Relaxed structures: SnMoS4

Biaxial strain was applied to a sheet of SnMoS4 in its plane. Positive strain is tensile. Only the atoms relaxed in the strained cells.

A sheet of SnMoS4, +0.8% biaxial strain in its plane, relaxed in r2SCAN (VASP):
12
Lattice="0 -7.2076 0 5.8003 0 0 0 0 16.1463" pbc="T T F"
S 1.082 -6.043 6.497
S 3.775 -4.399 6.549
S 0.875 -2.809 6.549
S 3.982 -1.165 6.497
Sn 4.839 -6.306 8.073
Mo 1.883 -4.401 8.073
Mo 4.783 -2.806 8.073
Sn 1.939 -0.901 8.073
S 1.082 -6.043 9.649
S 3.775 -4.399 9.597
S 0.875 -2.809 9.597
S 3.982 -1.165 9.649

A sheet of SnMoS4, +0.8% biaxial strain in its plane, relaxed in PBEsol (GPAW):
12
Lattice="0 -7.1472 0 5.7047 0 0 0 0 16.1463" pbc="T T F"
S 1.083 -5.981 6.495
S 3.704 -4.359 6.539
S 0.851 -2.788 6.539
S 3.935 -1.166 6.495
Sn 4.749 -6.25 8.073
Mo 1.845 -4.354 8.073
Mo 4.697 -2.793 8.073
Sn 1.896 -0.897 8.073
S 3.704 -4.359 9.607
S 0.851 -2.788 9.607
S 1.083 -5.981 9.652
S 3.935 -1.166 9.652

A sheet of SnMoS4, +1.6% biaxial strain in its plane, relaxed in r2SCAN (VASP):
12
Lattice="0 -7.2648 0 5.8463 0 0 0 0 16.1463" pbc="T T F"
S 1.094 -6.071 6.499
S 4.017 -1.194 6.499
S 3.801 -4.427 6.557
S 0.878 -2.838 6.557
Sn 4.884 -6.354 8.073
Mo 1.894 -4.438 8.073
Mo 4.817 -2.826 8.073
Sn 1.96 -0.911 8.073
S 1.094 -6.071 9.647
S 3.801 -4.427 9.59
S 0.878 -2.838 9.59
S 4.017 -1.194 9.647

A sheet of SnMoS4, +1.6% biaxial strain in its plane, relaxed in PBEsol (GPAW):
12
Lattice="0 -7.2039 0 5.75 0 0 0 0 16.1463" pbc="T T F"
S 1.092 -6.01 6.497
S 3.731 -4.39 6.548
S 0.856 -2.814 6.548
S 3.967 -1.194 6.497
Sn 4.791 -6.3 8.073
Mo 1.856 -4.39 8.073
Mo 4.731 -2.814 8.073
Sn 1.916 -0.903 8.073
S 1.092 -6.01 9.649
S 3.731 -4.39 9.598
S 0.856 -2.814 9.598
S 3.967 -1.194 9.649

A sheet of SnMoS4, +3.2% biaxial strain in its plane, relaxed in r2SCAN (VASP):
12
Lattice="0 -7.3792 0 5.9384 0 0 0 0 16.1463" pbc="T T F"
S 1.119 -6.121 6.5
S 4.089 -1.258 6.5
S 3.849 -4.483 6.57
S 0.88 -2.896 6.57
Sn 4.979 -6.44 8.073
Mo 1.912 -4.511 8.073
Mo 4.881 -2.868 8.073
Sn 2.01 -0.94 8.073
S 1.119 -6.121 9.646
S 3.849 -4.483 9.576
S 0.88 -2.896 9.576
S 4.089 -1.258 9.646

A sheet of SnMoS4, +3.2% biaxial strain in its plane, relaxed in PBEsol (GPAW):
12
Lattice="0 -7.3173 0 5.8406 0 0 0 0 16.1463" pbc="T T F"
S 1.114 -6.068 6.501
S 4.034 -1.25 6.501
S 3.781 -4.448 6.563
S 0.861 -2.87 6.563
Sn 4.882 -6.392 8.073
Mo 1.878 -4.461 8.073
Mo 4.798 -2.857 8.073
Sn 1.961 -0.925 8.073
S 1.114 -6.068 9.645
S 3.781 -4.448 9.583
S 0.861 -2.87 9.583
S 4.034 -1.25 9.645
